Relaxed structures: Si3Sb4

A uniaxial stress strained Si3Sb4 along [1-100]. Positive strain is tensile. The atoms and the rest of the lattice relaxed, so that the only stress is the imposed one.

Si3Sb4 (P63/m), unstable to distortion according to a learned potential, relaxed in PBEsol (VASP):
{"group": "P6_3/m", "cell": {"a": 10.825, "c": 4.336}, "sites": [["Sb", "2d", "1/3", "2/3", 0.75], ["Sb", "6h", 0.0504, 0.4088, 0.25], ["Si", "6h", 0.1808, 0.3892, 0.75]]}

Si3Sb4 (P63/m), -3% uniaxial strain along [1-100], relaxed in PBEsol (VASP):
{"group": "P2_1/m", "cell": {"a": 10.608, "b": 4.365, "c": 10.612, "beta": 117.94}, "sites": [["Sb", "2e", 0.0507, 0.25, 0.642], ["Sb", "2e", 0.3342, 0.75, 0.6735], ["Sb", "2e", 0.3617, 0.25, 0.4151], ["Sb", "2e", 0.4043, 0.75, 0.0486], ["Si", "2e", 0.172, 0.75, 0.7958], ["Si", "2e", 0.213, 0.75, 0.3958], ["Si", "2e", 0.3887, 0.25, 0.1815]]}

Si3Sb4 (P63/m), -1.5% uniaxial strain along [1-100], relaxed in PBEsol (VASP):
{"group": "P2_1/m", "cell": {"a": 10.715, "b": 4.352, "c": 10.717, "beta": 118.98}, "sites": [["Sb", "2e", 0.0507, 0.25, 0.6418], ["Sb", "2e", 0.3338, 0.75, 0.67], ["Sb", "2e", 0.36, 0.25, 0.4119], ["Sb", "2e", 0.4067, 0.75, 0.0495], ["Si", "2e", 0.1766, 0.75, 0.7937], ["Si", "2e", 0.2107, 0.75, 0.3925], ["Si", "2e", 0.3889, 0.25, 0.1811]]}

Si3Sb4 (P63/m), +1.5% uniaxial strain along [1-100], relaxed in PBEsol (VASP):
{"group": "P2_1/m", "cell": {"a": 10.77, "b": 4.322, "c": 10.93, "beta": 119.49}, "sites": [["Sb", "2e", 0.0511, 0.75, 0.6404], ["Sb", "2e", 0.3363, 0.25, 0.6692], ["Sb", "2e", 0.3586, 0.75, 0.4086], ["Sb", "2e", 0.4058, 0.25, 0.049], ["Si", "2e", 0.1805, 0.25, 0.7912], ["Si", "2e", 0.2102, 0.25, 0.3949], ["Si", "2e", 0.3863, 0.75, 0.1801]]}

Si3Sb4 (P63/m), +3% uniaxial strain along [1-100], relaxed in PBEsol (VASP):
{"group": "P2_1/m", "cell": {"a": 10.717, "b": 4.305, "c": 11.041, "beta": 119.02}, "sites": [["Sb", "2e", 0.052, 0.75, 0.6394], ["Sb", "2e", 0.3395, 0.25, 0.6718], ["Sb", "2e", 0.3586, 0.75, 0.408], ["Sb", "2e", 0.4026, 0.25, 0.0474], ["Si", "2e", 0.1802, 0.25, 0.7906], ["Si", "2e", 0.212, 0.25, 0.4008], ["Si", "2e", 0.3831, 0.75, 0.1791]]}

Si3Sb4 (P63/m), +3% uniaxial strain along [1-100], other dimensions held, relaxed in PBEsol (VASP):
{"group": "P2_1/m", "cell": {"a": 10.823, "b": 4.338, "c": 11.068, "beta": 119.27}, "sites": [["Sb", "2e", 0.0487, 0.25, 0.4071], ["Sb", "2e", 0.3326, 0.75, 0.6702], ["Sb", "2e", 0.3558, 0.25, 0.9528], ["Sb", "2e", 0.4101, 0.75, 0.3597], ["Si", "2e", 0.1867, 0.75, 0.399], ["Si", "2e", 0.2066, 0.75, 0.8199], ["Si", "2e", 0.3912, 0.25, 0.2104]]}
